BeCd4Se5 (I-4)

The starting structure is a calculated one, made by putting other elements into a structure from the Materials Project or the Crystallography Open Database and relaxing it with the learned potential PET-OMat.

We optimised the atoms and lattice with plane-wave r2SCAN in our DFT code, keeping the symmetry. We then ran the hybrid HSE06 (VASP) on the result. For comparison we relaxed it with PBEsol (our DFT code) and the machine-learned potential MACE-MPA-0.

Computing times, on virtual CPUs of a shared AMD EPYC server
Method | k-points | One run
r2SCAN (our DFT code) | 5×5×5 | 99 s on 1 CPU
PBEsol (our DFT code) | 5×5×5 | 65 s on 1 CPU
SCAN (VASP) | 5×5×5 | not given
MGGAC (VASP) | 5×5×5 | not given
HSE06 (VASP) | 3×3×3 | not given
DD-r2SCANH (our DFT code) | 3×3×3 | 73 s on 2 CPUs
MACE-MPA-0 | n/a | under 1 s on 1 CPU
One run is the wall time to compute the 10-atom cell from scratch, at fixed geometry with those k-points, plus any analysis of its bands, orbitals and charges, which differs between methods. One run of DD-r2SCANH (our DFT code) leaves out the run for its permittivity.

{"space_group": "I-4 (No. 82)", "abc_angstrom": [9.342, 9.342, 5.953], "angles": [90, 90, 90], "sites": [["Be", "2a", 0, 0, 0], ["Se", "2d", 0.5, 0, 0.25], ["Se", "8g", 0.32, 0.4149, 0.2841], ["Cd", "8g", 0.3963, 0.2094, 0.0005]]}

Be has 4 Se at 2.26 Å; Cd has 4 Se at 2.64 to 2.66 Å.

At 0 K, r2SCAN finds no imaginary vibration at the zone centre.

Property | Method and value
Band gap (eV) | r2SCAN gives 1.49, HSE06 gives 1.95, PBEsol gives 0.95
Formation energy (eV/atom) | r2SCAN gives −0.780, PBEsol gives −0.600, MACE-MPA-0 gives −0.645
Volume per atom (Å³) | r2SCAN gives 25.98, PBEsol gives 25.33, MACE-MPA-0 gives 26.95
Mean static permittivity | r2SCAN gives 10.0
Bulk modulus (GPa) | PBEsol gives 56, MACE-MPA-0 gives 45
Harmonic-mean electron mass (m_e) | r2SCAN gives 0.126, PBEsol gives 0.090
Harmonic-mean hole mass (m_e) | r2SCAN gives 0.29, PBEsol gives 0.22
Long-wavelength refractive index | r2SCAN gives 2.53

In r2SCAN the gap is direct; the valence edge is mainly Se p; the conduction edge is mainly Cd s and Se s.